Crystal record: Ba2Ca2ZnCdS6 (Amm2)

Ba2Ca2ZnCdS6 was derived from BaCaZnS3 (Cmcm) by replacing 50% of the Zn by Cd in an ordered pattern.

Our DFT code relaxed the cell in r2SCAN, with our DFT code's soft PAW datasets, plane waves to 500 eV, Gaussian smearing of 0.02 eV. That geometry also served for the hybrid HSE06 (VASP) and the hybrid DD-r2SCANH+SOC (our DFT code). A copy was also relaxed with PBEsol (our DFT code).

Computing times, on virtual CPUs of a shared AMD EPYC server
Method | k-points | One run
r2SCAN (our DFT code) | 6×6×2 | 1.9 min on 1 CPU
PBEsol (our DFT code) | 6×6×2 | 49 s on 1 CPU
LAK (VASP) | 6×6×2 | not given
mBEEF (VASP) | 6×6×2 | not given
HSE06 (VASP) | 4×4×1 | not given
DD-r2SCANH+SOC (our DFT code) | 4×4×1 | 5.8 min on 4 CPUs
One run is the wall time to compute the 12-atom cell from scratch, at fixed geometry with those k-points, plus any analysis of its bands, orbitals and charges, which differs between methods. One run of DD-r2SCANH+SOC (our DFT code) leaves out the run for its permittivity.

The formation energy's elemental references include the S8 molecule. DD-r2SCANH is a dielectric-dependent global hybrid on r2SCAN, whose share of exact exchange is 1/ε∞. By the cell's electronic permittivity in r2SCAN, 1/ε∞ is 20.7%.

The crystal is orthorhombic, Amm2 (No. 38), with a = 10.634 Å, b = 4.147 Å, c = 13.812 Å. Its sites are S 2b (1/2, 0, 0.9219), 2a (0, 0, 0.0667), 4c (0.1757, 0, 0.3708), 4c (0.3126, 0, 0.6371); Ca 4c (0.2466, 0, 0.0005); Cd 2b (1/2, 0, 0.5290); Zn 2a (0, 0, 0.4681); Ba 2b (1/2, 0, 0.2497), 2a (0, 0, 0.7477). Ba has 6 S at 3.16 to 3.27 Å.

Property | r2SCAN | HSE06 | PBEsol | DD-r2SCANH+SOC
Band gap (eV) | 2.62 | 3.21 | 2.07 | 3.85
Formation energy (eV/atom) | −1.913 | n/a | −1.684 | n/a
Volume per atom (Å³) | 25.38 | n/a | 24.30 | n/a
Mean static permittivity | 12.7 | n/a | 13.4 | n/a
Harmonic-mean electron mass (m_e) | 0.488 | n/a | 0.475 | n/a
Harmonic-mean hole mass (m_e) | 0.66 | n/a | 0.57 | n/a

In r2SCAN the gap is indirect; the valence edge is mainly S p. mBEEF in the program VASP disagrees on the harmonic-mean hole mass, giving 0.86 m_e.

At 0 K, r2SCAN finds no imaginary vibration at the zone centre, though PBEsol finds it unstable against strain.